Relaxed structures: BaZrO3

In BaZrO3, a fraction x of the Ba atoms was replaced by Ca. Every composition used one cell of 20 atoms with 4 of these sites, and the atoms and the lattice relaxed.

BaZrO3 (I4/mcm), relaxed in LDA (SIESTA):
{"group": "I4/mcm", "cell": {"a": 5.868, "c": 8.328}, "sites": [["Ba", "4b", 0, 0.5, 0.25], ["O", "4a", 0, 0, 0.25], ["O", "8h", 0.2303, 0.2697, 0], ["Zr", "4c", 0, 0, 0]]}

Ba3CaZr4O12 (P-42m), unstable to distortion according to a learned potential, relaxed in PBEsol (Quantum ESPRESSO):
{"group": "P-42m", "cell": {"a": 5.831, "c": 8.378}, "sites": [["Ba", "1a", 0, 0, 0], ["Ba", "1b", 0.5, 0.5, 0.5], ["Ba", "1c", 0, 0, 0.5], ["Ca", "1d", 0.5, 0.5, 0], ["O", "2e", 0, 0.5, 0], ["O", "2f", 0, 0.5, 0.5], ["O", "4n", 0.2091, 0.2091, 0.7462], ["O", "4n", 0.2975, 0.2975, 0.2321], ["Zr", "4m", 0, 0.5, 0.2464]]}

Ba3CaZr4O12 (P-42m), unstable to distortion according to a learned potential, relaxed in LDA (SIESTA):
{"group": "P-42m", "cell": {"a": 5.786, "c": 8.331}, "sites": [["Ba", "1a", 0, 0, 0], ["Ba", "1b", 0.5, 0.5, 0.5], ["Ba", "1c", 0, 0, 0.5], ["Ca", "1d", 0.5, 0.5, 0], ["O", "2e", 0, 0.5, 0], ["O", "2f", 0, 0.5, 0.5], ["O", "4n", 0.2071, 0.2071, 0.7456], ["O", "4n", 0.2997, 0.2997, 0.2312], ["Zr", "4m", 0, 0.5, 0.2465]]}

BaCa3Zr4O12 (P-42m), unstable to distortion according to a learned potential, relaxed in PBEsol (Quantum ESPRESSO):
{"group": "P-42m", "cell": {"a": 5.688, "c": 8.287}, "sites": [["Ba", "1b", 0.5, 0.5, 0.5], ["Ca", "1a", 0, 0, 0], ["Ca", "1c", 0, 0, 0.5], ["Ca", "1d", 0.5, 0.5, 0], ["O", "2e", 0, 0.5, 0], ["O", "2f", 0, 0.5, 0.5], ["O", "4n", 0.1784, 0.1784, 0.7435], ["O", "4n", 0.3161, 0.3161, 0.2288], ["Zr", "4m", 0, 0.5, 0.2465]]}

BaCa3Zr4O12 (P-42m), unstable to distortion according to a learned potential, relaxed in LDA (SIESTA):
{"group": "P-42m", "cell": {"a": 5.637, "c": 8.244}, "sites": [["Ba", "1b", 0.5, 0.5, 0.5], ["Ca", "1a", 0, 0, 0], ["Ca", "1c", 0, 0, 0.5], ["Ca", "1d", 0.5, 0.5, 0], ["O", "2e", 0, 0.5, 0], ["O", "2f", 0, 0.5, 0.5], ["O", "4n", 0.1761, 0.1761, 0.7429], ["O", "4n", 0.3182, 0.3182, 0.2285], ["Zr", "4m", 0, 0.5, 0.2466]]}

CaZrO3 (I4/mcm), relaxed in r2SCAN (VASP):
{"group": "I4/mcm", "cell": {"a": 5.662, "c": 8.249}, "sites": [["Ca", "4b", 0, 0.5, 0.25], ["O", "4a", 0, 0, 0.25], ["O", "8h", 0.1741, 0.3259, 0], ["Zr", "4c", 0, 0, 0]]}

CaZrO3 (I4/mcm), relaxed in LDA (SIESTA):
{"group": "I4/mcm", "cell": {"a": 5.575, "c": 8.171}, "sites": [["Ca", "4b", 0, 0.5, 0.25], ["O", "4a", 0, 0, 0.25], ["O", "8h", 0.1698, 0.3302, 0], ["Zr", "4c", 0, 0, 0]]}
